Computed properties of Zr4Li (C2/m)

Zr4Li was derived from Zr4Ag (C2/m) by replacing Ag by Li.

Method
VASP relaxed the cell in r2SCAN, with PBE PAW potentials (Li_sv, Zr_sv), a 520 eV cutoff, Gaussian smearing of 0.1 eV. A copy was also relaxed with PBEsol (Quantum ESPRESSO) and the machine-learned potential PET-OMAD-S.

Computing times, on virtual CPUs of a shared Intel Xeon server
Method | k-points | One run
r2SCAN (VASP) | 13×13×13 | not given
r2SCAN (GPAW) | 13×13×13 | 42 min on 8 CPUs
PBEsol (Quantum ESPRESSO) | 13×13×13 | not given
PET-OMAD-S | n/a | under 1 s on 1 CPU
One run is the wall time to compute the 5-atom cell from scratch, at fixed geometry with those k-points, plus any analysis of its bands, orbitals and charges, which differs between methods.

A machine-learned potential finds that this structure, once disturbed, distorts and gains at least 7 meV per atom. The density of states is a broadened average over interpolated bands, and can be 20% or more from the value at the Fermi level itself.

Structure
The crystal is monoclinic (C2/m). Its primitive cell in POSCAR format:
Zr4Li
1.0
0 -3.2733 0
-5.6297 1.6367 0.1597
-0.4871 1.6367 -5.8436
Zr Li
4 1
Direct
0.7729 0.3553 0.1905
0.2271 0.6447 0.8095
0.5821 0.7852 0.3791
0.4179 0.2148 0.6209
0 0 0

Stability
At 0 K, PET-OMAD-S finds it unstable, with imaginary vibration in a supercell of 80 atoms (down to 40i cm⁻¹). In r2SCAN it is unstable against its elements.

Properties
Property | Method and value
Formation energy (eV/atom) | r2SCAN gives 0.133, PBEsol gives 0.117, PET-OMAD-S gives 0.120
Volume per atom (Å³) | r2SCAN gives 21.59, PBEsol gives 20.72, PET-OMAD-S gives 20.56
Bulk modulus (GPa) | PET-OMAD-S gives 78
Density of states at E_F (states/eV per atom) | r2SCAN gives 1.03, PBEsol gives 1.05

It has no band gap in r2SCAN, and the states at the Fermi level are mainly Zr d.